Relaxed structures: GeSi2N4

In GeSi2N4, one N atom in 16 (site 2 of 8) was replaced by C, O or S. All runs used one cell of 28 atoms, in which the atoms and the lattice relaxed.

GeSi2N4 (Pm), relaxed in PBEsol (GPAW):
{"group": "Pm", "cell": {"a": 7.782, "b": 2.978, "c": 7.798, "beta": 119.76}, "sites": [["Ge", "1a", 0.7604, 0, 0.1687], ["Ge", "1b", 0.1779, 0.5, 0.4103], ["N", "1a", 0.027, 0, 0.3373], ["N", "1a", 0.3003, 0, 0.9705], ["N", "1a", 0.6628, 0, 0.3399], ["N", "1a", 0.6679, 0, 0.6955], ["N", "1b", 0.3348, 0.5, 0.2942], ["N", "1b", 0.3414, 0.5, 0.6791], ["N", "1b", 0.6968, 0.5, 0.016], ["N", "1b", 0.9712, 0.5, 0.6726], ["Si", "1a", 0.406, 0, 0.2298], ["Si", "1a", 0.8273, 0, 0.5951], ["Si", "1b", 0.2325, 0.5, 0.8286], ["Si", "1b", 0.5938, 0.5, 0.7624]]}

C substituting for N (site 2 of 8) in GeSi2N4 (Pm), 1 in 16, spin-polarized, relaxed in PBEsol (GPAW):
28
Lattice="0 -5.9436 0 7.8286 0 0.0081 -3.9073 2.9718 6.8301" pbc="T T T"
N 5.427 -2.971 0.115
N 5.427 -0.001 0.115
Ge 5.333 -4.458 1.167
Ge 5.314 -1.486 1.156
Si 2.22 -4.458 1.513
Si 2.279 -1.486 1.546
N 1.447 -2.954 1.974
N 1.447 -0.017 1.974
N -1.038 -4.458 2.269
C 3.85 -4.458 2.327
N 3.863 -1.486 2.321
N -1.14 -1.486 2.357
Ge -0.201 -2.965 2.817
Ge -0.201 -0.007 2.817
Si 4.145 -1.486 4.08
Si 4.133 1.486 4.138
N 0.024 -2.969 4.645
N 4.968 -2.968 4.624
N 0.024 -0.002 4.645
N 4.968 -0.004 4.624
N 2.504 -1.486 4.746
N 2.498 1.486 4.799
Si 1.665 -2.971 5.228
Si 1.665 -0.001 5.228
Si -1.414 -2.97 5.648
Si -1.414 -0.001 5.648
N -1.472 -1.486 6.595
N -1.424 1.486 6.619

O substituting for N (site 2 of 8) in GeSi2N4 (Pm), 1 in 16, relaxed in PBEsol (GPAW):
28
Lattice="0 -5.9545 0 7.7269 0 -0.1135 -3.9627 2.9773 6.9341" pbc="T T T"
N 5.597 -2.944 -0.002
N 5.597 -0.034 -0.002
Ge 5.211 -4.466 0.986
Ge 5.264 -1.489 1.044
Si 2.124 -4.466 1.533
Si 2.182 -1.489 1.49
N 1.343 -2.964 1.93
N 1.343 -0.013 1.93
N 3.781 -1.489 2.198
N -1.217 -4.466 2.449
O 3.555 -4.466 2.467
N -1.208 -1.489 2.491
Ge -0.275 -2.986 2.879
Ge -0.275 0.009 2.879
Si 4.039 -1.489 3.955
Si 4 1.489 4.101
N 4.83 -2.975 4.536
N 4.83 -0.002 4.536
N -0.042 -2.965 4.715
N 2.413 -1.489 4.663
N -0.042 -0.012 4.715
N 2.388 1.489 4.726
Si 1.615 -2.975 5.222
Si 1.615 -0.002 5.222
Si -1.471 -2.974 5.715
Si -1.471 -0.003 5.715
N -1.509 -1.489 6.722
N -1.52 1.489 6.674

S substituting for N (site 2 of 8) in GeSi2N4 (Pm), 1 in 16, relaxed in PBEsol (GPAW):
28
Lattice="0 -5.9389 0 7.7939 0 0.0473 -3.8557 2.9694 6.9182" pbc="T T T"
N 5.59 -2.938 0.117
N 5.59 -0.031 0.117
Ge 6.596 -4.454 0.587
Ge 5.299 -1.485 1.23
Si 2.063 -4.454 1.549
Si 2.228 -1.485 1.628
N 1.347 -2.939 2.047
N 1.347 -0.031 2.047
S 4.06 -4.454 2.139
N -1.113 -4.454 2.43
N 3.81 -1.485 2.379
N -1.231 -1.485 2.535
Ge -0.255 -2.952 2.99
Ge -0.255 -0.018 2.99
Si 4.112 -1.485 4.124
Si 4.097 1.485 4.237
N 2.414 1.485 4.712
N -0.027 -2.968 4.815
N 4.897 -2.968 4.761
N 2.451 -1.485 4.805
N -0.027 -0.002 4.815
N 4.897 -0.001 4.761
Si 1.64 -2.996 5.312
Si 1.64 0.027 5.312
Si -1.485 -2.97 5.792
Si -1.485 0 5.792
N -1.591 -1.485 6.722
N -1.471 1.485 6.772
